Relaxed structures: InGaAs2

In InGaAs2, a fraction x of the As atoms was replaced by P. Every composition used one cell of 16 atoms with 8 of these sites, and the atoms and the lattice relaxed.

In4Ga4As7P (Pm), relaxed in PBE:
{"group": "Pm", "cell": {"a": 10.286, "b": 4.188, "c": 10.298, "beta": 109.48}, "sites": [["As", "1a", 0.2733, 0, 0.2735], ["As", "1a", 0.4856, 0, 0.9975], ["As", "1a", 0.7461, 0, 0.7466], ["As", "1b", 0.1326, 0.5, 0.8757], ["As", "1b", 0.3549, 0.5, 0.6261], ["As", "1b", 0.6322, 0.5, 0.3617], ["As", "1b", 0.882, 0.5, 0.1383], ["Ga", "1a", 0.2384, 0, 0.5042], ["Ga", "1a", 0.508, 0, 0.2482], ["Ga", "1b", 0.3715, 0.5, 0.8747], ["Ga", "1b", 0.8824, 0.5, 0.3781], ["In", "1a", 0.0008, 0, 0.7376], ["In", "1a", 0.7464, 0, 0.0042], ["In", "1b", 0.1387, 0.5, 0.1356], ["In", "1b", 0.6103, 0.5, 0.613], ["P", "1a", 0.9969, 0, 0.4851]]}

In4Ga4As3P5 (Amm2), relaxed in PBE:
{"group": "Amm2", "cell": {"a": 4.109, "b": 16.455, "c": 11.652}, "sites": [["As", "2a", 0, 0, 0.2744], ["As", "4d", 0, 0.2441, 0.2407], ["Ga", "4d", 0, 0.1301, 0.3819], ["Ga", "4e", 0.5, 0.2473, 0.1184], ["In", "2b", 0.5, 0, 0.1336], ["In", "2b", 0.5, 0, 0.6152], ["In", "4d", 0, 0.1259, 0.874], ["P", "2a", 0, 0, 0.7455], ["P", "4e", 0.5, 0.127, 0.0047], ["P", "4e", 0.5, 0.1342, 0.4959]]}

In4Ga4AsP7 (Pm), relaxed in PBE:
{"group": "Pm", "cell": {"a": 9.972, "b": 4.069, "c": 9.984, "beta": 109.32}, "sites": [["As", "1a", 0.515, 0, 0.003], ["Ga", "1a", 0.4928, 0, 0.7463], ["Ga", "1a", 0.756, 0, 0.4969], ["Ga", "1b", 0.1239, 0.5, 0.6276], ["Ga", "1b", 0.6344, 0.5, 0.1318], ["In", "1a", 0.2482, 0, 0.9962], ["In", "1a", 0.9998, 0, 0.2569], ["In", "1b", 0.3877, 0.5, 0.3848], ["In", "1b", 0.8589, 0.5, 0.8622], ["P", "1a", 0.0037, 0, 0.5156], ["P", "1a", 0.2544, 0, 0.2536], ["P", "1a", 0.7261, 0, 0.7262], ["P", "1b", 0.1163, 0.5, 0.8627], ["P", "1b", 0.37, 0.5, 0.6376], ["P", "1b", 0.6444, 0.5, 0.3761], ["P", "1b", 0.8684, 0.5, 0.1226]]}

InGaP2 (Amm2), relaxed in r2SCAN:
{"group": "Amm2", "cell": {"a": 4.006, "b": 16.063, "c": 11.375}, "sites": [["Ga", "4d", 0, 0.13, 0.376], ["Ga", "4e", 0.5, 0.2481, 0.1238], ["In", "2b", 0.5, 0, 0.1389], ["In", "2b", 0.5, 0, 0.6115], ["In", "4d", 0, 0.1288, 0.8733], ["P", "2a", 0, 0, 0.2751], ["P", "2a", 0, 0, 0.7456], ["P", "4d", 0, 0.2437, 0.2406], ["P", "4e", 0.5, 0.1277, 0.0077], ["P", "4e", 0.5, 0.1355, 0.493]]}

InGaP2 (Amm2), relaxed in PBE:
{"group": "Amm2", "cell": {"a": 4.046, "b": 16.213, "c": 11.478}, "sites": [["Ga", "4d", 0, 0.1299, 0.3759], ["Ga", "4e", 0.5, 0.2482, 0.1237], ["In", "2b", 0.5, 0, 0.1386], ["In", "2b", 0.5, 0, 0.6122], ["In", "4d", 0, 0.1288, 0.8735], ["P", "2a", 0, 0, 0.2743], ["P", "2a", 0, 0, 0.7459], ["P", "4d", 0, 0.2439, 0.2408], ["P", "4e", 0.5, 0.1277, 0.0075], ["P", "4e", 0.5, 0.1351, 0.4931]]}
